Relaxed structures: HfSiO4

In HfSiO4, every Si atom was replaced by C, Ge or Sn. Each began in the structure of HfSiO4, and the atoms and the lattice relaxed within its symmetry.

HfGeO4 (Cmmm), held on the lattice of HfSiO4, relaxed in PBE (VASP):
{"group": "Cmmm", "cell": {"a": 6.372, "b": 6.563, "c": 2.971}, "sites": [["Ge", "2c", 0, 0.5, 0.5], ["Hf", "2a", 0, 0, 0], ["O", "4h", 0.2117, 0, 0.5], ["O", "4i", 0, 0.3138, 0]]}
